Trigonal In2Ga3N3As2 from first principles

The starting structure is that of GaN (F-43m), with 2/5 of the Ga replaced by In and 2/5 of the N replaced by As in one ordered arrangement.

VASP relaxed the cell in rev-vdW-DF2, with PBE PAW potentials (N, Ga_d, As, In_d), a 520 eV cutoff, Gaussian smearing of 0.1 eV.

Computing times, on virtual CPUs of a shared server
Method | k-points | One run
rev-vdW-DF2 (VASP) | 12×12×12 | 3.3 min on 16 CPUs
One run is the wall time to compute the 10-atom cell from scratch, at fixed geometry with those k-points, plus any analysis of its bands, orbitals and charges, which differs between methods.

A machine-learned potential finds that this structure, once disturbed, distorts and gains at least 92 meV per atom. The density of states is a broadened average over interpolated bands, and can be 20% or more from the value at the Fermi level itself.

The crystal is trigonal (R3m). Its primitive cell in JSON:
{"lattice_angstrom": [[-3.1387, 0.0, 0.0], [1.5694, -2.7182, 0.0], [1.5694, 0.9061, 20.0865]], "species": ["N", "N", "N", "Ga", "Ga", "Ga", "As", "As", "In", "In"], "fractional": [[0.504, 0.252, 0.756], [0.8802, 0.4401, 0.3203], [0.1265, 0.0633, 0.1898], [0.1926, 0.5963, 0.789], [0.5698, 0.7849, 0.3547], [0.8149, 0.4074, 0.2223], [0.2768, 0.6384, 0.9152], [0.6535, 0.8267, 0.4802], [0.0523, 0.0262, 0.0785], [0.4293, 0.2147, 0.644]]}

Property | rev-vdW-DF2
Formation energy (eV/atom) | −0.149
Volume per atom (Å³) | 17.14
Density of states at E_F (states/eV per atom) | 0.19

It has no band gap in rev-vdW-DF2.